Relaxed structures: AuCu2InSn4

In AuCu2InSn4, every Cu atom was replaced by Co, Ni, Pd or Ag. Each began in the structure of AuCu2InSn4, and the atoms and the lattice relaxed within its symmetry.

AuCu2InSn4 (P-3m1), relaxed in PBEsol:
{"group": "P-3m1", "cell": {"a": 4.328, "c": 10.664}, "sites": [["Au", "1a", 0, 0, 0], ["Cu", "2c", 0, 0, 0.2466], ["In", "1b", 0, 0, 0.5], ["Sn", "2d", "1/3", "2/3", 0.3378], ["Sn", "2d", "1/3", "2/3", 0.8675]]}

AuCu2InSn4 (P-3m1), relaxed in HSE06:
{"group": "P-3m1", "cell": {"a": 4.37, "c": 10.776}, "sites": [["Au", "1a", 0, 0, 0], ["Cu", "2c", 0, 0, 0.2466], ["In", "1b", 0, 0, 0.5], ["Sn", "2d", "1/3", "2/3", 0.3378], ["Sn", "2d", "1/3", "2/3", 0.8665]]}

AuCo2InSn4 (P-3m1), relaxed in PBEsol:
{"group": "P-3m1", "cell": {"a": 4.177, "c": 10.56}, "sites": [["Au", "1a", 0, 0, 0], ["Co", "2c", 0, 0, 0.2512], ["In", "1b", 0, 0, 0.5], ["Sn", "2d", "1/3", "2/3", 0.3301], ["Sn", "2d", "1/3", "2/3", 0.8579]]}

AuCo2InSn4 (P-3m1), relaxed in HSE06:
{"group": "P-3m1", "cell": {"a": 4.201, "c": 10.533}, "sites": [["Au", "1a", 0, 0, 0], ["Co", "2c", 0, 0, 0.2522], ["In", "1b", 0, 0, 0.5], ["Sn", "2d", "1/3", "2/3", 0.3275], ["Sn", "2d", "1/3", "2/3", 0.8545]]}

AuNi2InSn4 (P-3m1), relaxed in PBEsol:
{"group": "P-3m1", "cell": {"a": 4.219, "c": 10.554}, "sites": [["Au", "1a", 0, 0, 0], ["In", "1b", 0, 0, 0.5], ["Ni", "2c", 0, 0, 0.2492], ["Sn", "2d", "1/3", "2/3", 0.3339], ["Sn", "2d", "1/3", "2/3", 0.8592]]}

AuNi2InSn4 (P-3m1), relaxed in HSE06:
{"group": "P-3m1", "cell": {"a": 4.231, "c": 10.624}, "sites": [["Au", "1a", 0, 0, 0], ["In", "1b", 0, 0, 0.5], ["Ni", "2c", 0, 0, 0.2505], ["Sn", "2d", "1/3", "2/3", 0.3326], ["Sn", "2d", "1/3", "2/3", 0.8583]]}

AuPd2InSn4 (P-3m1), relaxed in PBEsol:
{"group": "P-3m1", "cell": {"a": 4.332, "c": 10.964}, "sites": [["Au", "1a", 0, 0, 0], ["In", "1b", 0, 0, 0.5], ["Pd", "2c", 0, 0, 0.2496], ["Sn", "2d", "1/3", "2/3", 0.3432], ["Sn", "2d", "1/3", "2/3", 0.8679]]}

AuPd2InSn4 (P-3m1), relaxed in HSE06:
{"group": "P-3m1", "cell": {"a": 4.357, "c": 11.003}, "sites": [["Au", "1a", 0, 0, 0], ["In", "1b", 0, 0, 0.5], ["Pd", "2c", 0, 0, 0.2507], ["Sn", "2d", "1/3", "2/3", 0.3422], ["Sn", "2d", "1/3", "2/3", 0.8672]]}

AuAg2InSn4 (P-3m1), unstable to distortion according to a learned potential, relaxed in PBEsol:
{"group": "P-3m1", "cell": {"a": 4.453, "c": 11.108}, "sites": [["Ag", "2c", 0, 0, 0.247], ["Au", "1a", 0, 0, 0], ["In", "1b", 0, 0, 0.5], ["Sn", "2d", "1/3", "2/3", 0.3538], ["Sn", "2d", "1/3", "2/3", 0.8817]]}

AuAg2InSn4 (P-3m1), unstable to distortion according to a learned potential, relaxed in HSE06:
{"group": "P-3m1", "cell": {"a": 4.514, "c": 11.179}, "sites": [["Ag", "2c", 0, 0, 0.2473], ["Au", "1a", 0, 0, 0], ["In", "1b", 0, 0, 0.5], ["Sn", "2d", "1/3", "2/3", 0.3622], ["Sn", "2d", "1/3", "2/3", 0.888]]}

AuPd2InSn4 (P-3m1), held on the lattice of AuCu2InSn4, relaxed in r2SCAN:
{"group": "P-3m1", "cell": {"a": 4.35, "c": 10.764}, "sites": [["Au", "1a", 0, 0, 0], ["In", "1b", 0, 0, 0.5], ["Pd", "2c", 0, 0, 0.2508], ["Sn", "2d", "1/3", "2/3", 0.3442], ["Sn", "2d", "1/3", "2/3", 0.8669]]}

AuPd2InSn4 (P-3m1), held on the lattice of AuCu2InSn4, relaxed in PBEsol:
{"group": "P-3m1", "cell": {"a": 4.328, "c": 10.664}, "sites": [["Au", "1a", 0, 0, 0], ["In", "1b", 0, 0, 0.5], ["Pd", "2c", 0, 0, 0.2506], ["Sn", "2d", "1/3", "2/3", 0.3446], ["Sn", "2d", "1/3", "2/3", 0.8679]]}

AuPd2InSn4 (P-3m1), held on the lattice of AuCu2InSn4, relaxed in HSE06:
{"group": "P-3m1", "cell": {"a": 4.369, "c": 10.779}, "sites": [["Au", "1a", 0, 0, 0], ["In", "1b", 0, 0, 0.5], ["Pd", "2c", 0, 0, 0.2514], ["Sn", "2d", "1/3", "2/3", 0.3424], ["Sn", "2d", "1/3", "2/3", 0.8672]]}
